Ce2CoRuSi2 (P-4m2)

This crystal was built from CeMnSi (P4/nmm) by making a 1 + 1 superlattice of Mn and Ru (100) planes, then replacing Mn by Co.

Method
PBEsol: plane-wave DFT (GPAW), gave the structure
PBEsol+SOC: plane-wave DFT (VASP), at the PBEsol geometry
MACE-MPA-0: machine-learned potential, relaxed for itself
r2SCAN: meta-GGA DFT (VASP), relaxed for itself

Computing times, on virtual CPUs of a shared Intel Xeon server
Method | k-points | One run
PBEsol (GPAW) | 9×9×6 | 2.8 min on 8 CPUs
PBEsol+SOC (VASP) | 9×9×6 | not given
r2SCAN (VASP) | 9×9×6 | not given
mBEEF (VASP) | 9×9×6 | not given
MACE-MPA-0 | n/a | under 1 s on 1 CPU
One run is the wall time to compute the 6-atom cell from scratch, at fixed geometry with those k-points, plus any analysis of its bands, orbitals and charges, which differs between methods.

The density of states is a broadened average over interpolated bands, and can be 20% or more from the value at the Fermi level itself. Bulk Ce2CoRuSi2 was computed with parallel spins. At its relaxed geometry under PBEsol, one antiparallel start ends about 25 meV per magnetic atom higher, and no other order was tried.

Structure
The crystal is tetragonal (P-4m2). Its primitive cell in POSCAR format:
Ce2CoRuSi2
1.0
-4.0236 0 0
0 0 -4.0236
0 -6.7804 0
Si Ru Co Ce
2 1 1 2
Direct
0 0.5 0.8127
0.5 0 0.1873
0 0 0
0.5 0.5 0
0 0.5 0.3271
0.5 0 0.6729

Properties
Property | PBEsol | PBEsol+SOC | MACE-MPA-0 | r2SCAN
Formation energy (eV/atom) | −0.686 | n/a | −0.694 | −0.738
Spin moment per atom (μB) | 0.23 | 0.24 | n/a | 0.32
Volume per atom (Å³) | 18.30 | n/a | 19.13 | 19.25
Bulk modulus (GPa) | n/a | n/a | 68 | n/a
Density of states at E_F (states/eV per atom) | 1.97 | 1.74 | n/a | 0.83

It has no band gap in PBEsol, and the states at the Fermi level are mainly Ce f. In VASP, PBEsol gives a density of states at E_F of 1.62 states/eV per atom.

Stability
At 0 K, MACE-MPA-0 finds no imaginary vibration in a supercell of 48 atoms.